Relaxed structures: Zn3S2Se

Films of Zn3S2Se with (11-20) faces were cut to different thicknesses. Each has the bulk's composition, and bare surfaces. Indices refer to the conventional cell of the ordered crystal (R3m). The in-plane lattice was held at the bulk's, and all atoms relaxed.

Zn3S2Se (R3m), relaxed in PBEsol (VASP):
{"group": "R3m", "cell": {"a": 3.85, "c": 28.424}, "sites": [["S", "3a", 0, 0, 0.0819], ["S", "3a", 0, 0, 0.3072], ["Se", "3a", 0, 0, 0.5272], ["Zn", "3a", 0, 0, 0.2258], ["Zn", "3a", 0, 0, 0.4412], ["Zn", "3a", 0, 0, 0]]}

The (11-20) surface of Zn3S2Se (R3m), 3.9 Å film, relaxed in PBEsol (VASP):
12
Lattice="9.7319 0.0004 0 -1.5235 6.4925 0 0 0 14.9254" pbc="T T F"
Se 2.652 6.418 6.213
S 0.592 1.366 6.383
S 6.815 2.74 6.445
Zn 6.247 0.664 7.108
Zn 2.715 1.572 7.122
Zn 8.927 2.931 7.207
Zn 8.165 6.178 7.718
Zn 5.485 3.91 7.817
Zn 1.954 4.818 7.804
S -0.17 4.612 8.543
S 6.053 5.986 8.481
Se 3.413 3.172 8.713

The (11-20) surface of Zn3S2Se (R3m), 5.8 Å film, relaxed in PBEsol (VASP):
18
Lattice="9.7319 0.0004 0 -1.5235 6.4925 0 0 0 16.8509" pbc="T T F"
Se 2.628 6.234 6.267
S 0.494 1.18 6.407
S 6.75 2.865 6.434
Zn 2.669 1.493 6.841
Zn 6.205 0.734 6.894
Zn 8.938 2.93 6.94
Zn 0.035 0.094 8.425
Se 3.431 3.131 8.425
Zn 5.868 3.663 8.425
S -0.183 4.588 8.425
Zn 2.111 5.193 8.425
S 5.956 6.029 8.425
Zn 8.938 2.93 9.911
Zn 6.205 0.734 9.957
Zn 2.669 1.493 10.01
S 0.494 1.18 10.444
S 6.75 2.865 10.417
Se 2.628 6.234 10.584

The (11-20) surface of Zn3S2Se (R3m), 7.7 Å film, relaxed in PBEsol (VASP):
24
Lattice="9.7319 0.0004 0 -1.5235 6.4925 0 0 0 18.7763" pbc="T T F"
Se 2.616 6.256 6.2
S 0.496 1.21 6.385
S 6.746 2.803 6.454
Zn 2.663 1.478 6.894
Zn 6.171 0.694 6.984
Zn 8.907 2.893 7.057
Zn 0.042 0.053 8.318
Zn 5.801 3.667 8.347
Zn 2.046 5.133 8.264
Se 3.397 3.12 8.456
S -0.217 4.561 8.488
S 5.971 6.008 8.45
S 0.545 1.315 10.288
S 6.733 2.762 10.326
Se 2.635 6.366 10.321
Zn 6.563 0.421 10.429
Zn 2.807 1.887 10.513
Zn -0.719 3.299 10.458
Zn 8.146 6.139 11.72
Zn 5.409 3.94 11.792
Zn 1.902 4.724 11.882
S 5.984 6.049 12.322
S -0.266 4.456 12.391
Se 3.377 3.01 12.576
